ZnPb2SnO5 (P3m1)

ZnPb2SnO5 was built from ZnGe2SnO5 (P3m1; itself made from Ge2Sb2Te5 by substitution) by replacing Ge by Pb.

Method
We optimised the atoms and lattice with plane-wave rev-vdW-DF2 in VASP, keeping the symmetry.

Computing times, on virtual CPUs of a shared server
Method | k-points | One run
rev-vdW-DF2 (VASP) | 10×10×2 | not given
r2SCAN (GPAW) | 10×10×2 | 5.5 min on 6 CPUs
HSE03 (VASP) | 6×6×1 | not given
One run is the wall time to compute the 9-atom cell from scratch, at fixed geometry with those k-points, plus any analysis of its bands, orbitals and charges, which differs between methods.

Properties
Property | rev-vdW-DF2
Formation energy (eV/atom) | −1.235
Volume per atom (Å³) | 16.04

It has no band gap in rev-vdW-DF2.

Structure
The crystal is trigonal (P3m1). Its primitive cell in POSCAR format:
ZnPb2SnO5
1.0
3.3502 0 0
-1.6751 2.9014 0
0 0 14.8503
O Zn Pb Sn
5 1 2 1
Direct
0 0 0.9779
0.6667 0.3333 0.711
0.3333 0.6667 0.2388
0.3333 0.6667 0.5807
0.6667 0.3333 0.4029
0 0 0.3893
0.3333 0.6667 0.8983
0.6667 0.3333 0.1597
0 0 0.6414

Zn has 3 O at 1.94 Å; Sn has 6 O at 2.13 to 2.19 Å; Pb has 3 O at 2.26 to 2.27 Å.